Relaxed structures: WSn3S6Se2

In WSn3S6Se2, every W atom was replaced by Mo, Ta or Re. Each began in the structure of WSn3S6Se2, and the atoms and the lattice relaxed within its symmetry.

TaSn3S6Se2 (Pm), relaxed in rev-vdW-DF2 (VASP):
{"group": "Pm", "cell": {"a": 6.52, "b": 3.671, "c": 11.809, "beta": 90.28}, "sites": [["S", "1a", 0.6748, 0, 0.752], ["S", "1a", 0.997, 0, 0.9937], ["S", "1b", 0.1505, 0.5, 0.7478], ["S", "1b", 0.4958, 0.5, 0.9943], ["S", "1b", 0.5411, 0.5, 0.5088], ["S", "1b", 0.8334, 0.5, 0.2436], ["Se", "1a", 0.3335, 0, 0.2583], ["Se", "1a", 0.9733, 0, 0.5004], ["Sn", "1a", 0.3344, 0, 0.6136], ["Sn", "1a", 0.6663, 0, 0.1194], ["Sn", "1b", 0.1626, 0.5, 0.1194], ["Ta", "1b", 0.8373, 0.5, 0.6486]]}
